Relaxed structures: RbScGeCl6

One point defect at a time was put into RbScGeCl6: Cl vacancy; Sc interstitial. The perfect cell has 27 atoms. Its lattice was held, and the atoms relaxed.

A neutral Cl vacancy in RbScGeCl6 (P312), 27-atom cell, spin-polarized, relaxed in r2SCAN (VASP):
26
Lattice="6.7374 0 7.1878 -3.3687 5.8348 7.1878 -3.3687 -5.8348 7.1878" pbc="T T T"
Cl -2.109 0.04 4.853
Cl 4.135 0.011 4.874
Cl -2.312 -3.378 4.993
Cl 1.181 1.852 5.007
Cl -1.902 3.448 5.715
Rb 0.226 -0.476 7.689
Cl 3.246 0.141 8.944
Cl 2.273 -3.266 8.984
Cl -2.167 -2.564 9.114
Cl 1.874 3.814 9.181
Cl -1.19 2.065 9.372
Sc 3.432 -1.761 10.522
Ge -0.289 -4.073 10.637
Sc 0.046 3.773 10.704
Ge -3.396 2.021 10.847
Ge 4.079 2.112 10.951
Sc -3.493 -2.025 11.139
Cl 1.385 -1.538 11.779
Cl -2.187 3.758 12.102
Cl 1.103 2.399 12.326
Cl -2.345 -0.323 12.381
Rb 3.056 -5.5 14.441
Rb 0.154 0.09 14.401
Cl -4.479 -0.117 16.532
Cl 2.303 3.58 16.454
Cl 1.91 -0.464 17.065

A neutral Cl vacancy in RbScGeCl6 (P312), 27-atom cell, spin-polarized, relaxed in PBEsol (GPAW):
26
Lattice="6.6734 0 7.0747 -3.3367 5.7793 7.0747 -3.3367 -5.7793 7.0747" pbc="T T T"
Cl -2.268 -0.032 4.849
Cl -2.119 -3.506 4.917
Cl 4.13 -0.011 4.947
Cl 1.036 1.979 4.966
Cl -2.057 3.647 5.306
Rb -0.003 -0.314 7.273
Cl -1.949 -2.549 8.969
Cl 2.753 0.011 9.041
Cl 2.11 -3.455 9.113
Cl -1.062 2.186 9.109
Cl 2.157 3.795 9.26
Sc 3.36 -1.826 10.535
Ge -3.341 1.938 10.55
Ge -0.095 -3.93 10.572
Ge 3.797 2.11 10.591
Sc 0.092 3.784 10.585
Sc -3.452 -1.968 10.835
Cl -2.072 3.691 11.902
Cl 1.404 -1.987 12.002
Cl -2.469 -0.152 12.101
Cl 1.18 2.262 12.059
Rb 0.024 0.117 14.128
Rb 3.191 -5.424 14.314
Cl -4.128 -0.089 16.209
Cl 2.071 3.606 16.157
Cl 2.203 -0.299 16.451
